Relaxed structures: Au3SnSb2

In Au3SnSb2, one Sn atom in 5 was replaced by Mg, Ga or Bi. All runs used one cell of 30 atoms, in which the atoms and the lattice relaxed.

Au3SnSb2 (I4/mmm), relaxed in r2SCAN:
{"group": "I4/mmm", "cell": {"a": 4.018, "c": 17.266}, "sites": [["Au", "2a", 0, 0, 0], ["Au", "4e", 0, 0, 0.3302], ["Sb", "4e", 0, 0, 0.1597], ["Sn", "2b", 0, 0, 0.5]]}

Mg substituting for Sn in Au3SnSb2 (I4/mmm), 1 in 5, relaxed in r2SCAN:
{"group": "I4/m", "cell": {"a": 8.946, "c": 17.336}, "sites": [["Au", "2b", 0, 0, 0.5], ["Au", "4e", 0, 0, 0.166], ["Au", "8h", 0.0963, 0.3015, 0], ["Au", "16i", 0.0984, 0.2994, 0.3297], ["Mg", "2a", 0, 0, 0], ["Sb", "4e", 0, 0, 0.3424], ["Sb", "16i", 0.0994, 0.2971, 0.1574], ["Sn", "8h", 0.1086, 0.2967, 0.5]]}

Mg substituting for Sn in Au3SnSb2 (I4/mmm), 1 in 5, relaxed in PBEsol:
{"group": "I4/m", "cell": {"a": 8.897, "c": 17.066}, "sites": [["Au", "2b", 0, 0, 0.5], ["Au", "4e", 0, 0, 0.1681], ["Au", "8h", 0.0965, 0.3018, 0], ["Au", "16i", 0.0983, 0.2998, 0.329], ["Mg", "2a", 0, 0, 0], ["Sb", "4e", 0, 0, 0.3393], ["Sb", "16i", 0.0995, 0.2975, 0.1599], ["Sn", "8h", 0.107, 0.297, 0.5]]}

Ga substituting for Sn in Au3SnSb2 (I4/mmm), 1 in 5, relaxed in r2SCAN:
{"group": "I4/m", "cell": {"a": 8.939, "c": 17.275}, "sites": [["Au", "2b", 0, 0, 0.5], ["Au", "4e", 0, 0, 0.1671], ["Au", "8h", 0.0974, 0.2873, 0], ["Au", "16i", 0.0984, 0.3009, 0.3295], ["Ga", "2a", 0, 0, 0], ["Sb", "4e", 0, 0, 0.3405], ["Sb", "16i", 0.1006, 0.2975, 0.1591], ["Sn", "8h", 0.0945, 0.3021, 0.5]]}

Ga substituting for Sn in Au3SnSb2 (I4/mmm), 1 in 5, relaxed in PBEsol:
{"group": "I4/m", "cell": {"a": 8.88, "c": 17.043}, "sites": [["Au", "2b", 0, 0, 0.5], ["Au", "4e", 0, 0, 0.1654], ["Au", "8h", 0.0976, 0.2848, 0], ["Au", "16i", 0.0985, 0.301, 0.3294], ["Ga", "2a", 0, 0, 0], ["Sb", "4e", 0, 0, 0.3379], ["Sb", "16i", 0.1007, 0.298, 0.161], ["Sn", "8h", 0.0927, 0.3031, 0.5]]}

Bi substituting for Sn in Au3SnSb2 (I4/mmm), 1 in 5, relaxed in r2SCAN:
{"group": "I4/m", "cell": {"a": 9.01, "c": 17.252}, "sites": [["Au", "2b", 0, 0, 0.5], ["Au", "4e", 0, 0, 0.1727], ["Au", "8h", 0.102, 0.308, 0], ["Au", "16i", 0.1012, 0.2994, 0.3308], ["Bi", "2a", 0, 0, 0], ["Sb", "4e", 0, 0, 0.3402], ["Sb", "16i", 0.0995, 0.3018, 0.1598], ["Sn", "8h", 0.1034, 0.2994, 0.5]]}

Bi substituting for Sn in Au3SnSb2 (I4/mmm), 1 in 5, relaxed in PBEsol:
{"group": "I4/m", "cell": {"a": 8.943, "c": 17.071}, "sites": [["Au", "2b", 0, 0, 0.5], ["Au", "4e", 0, 0, 0.1731], ["Au", "8h", 0.101, 0.3096, 0], ["Au", "16i", 0.101, 0.2994, 0.3302], ["Bi", "2a", 0, 0, 0], ["Sb", "4e", 0, 0, 0.3391], ["Sb", "16i", 0.0996, 0.3013, 0.1613], ["Sn", "8h", 0.1053, 0.2982, 0.5]]}
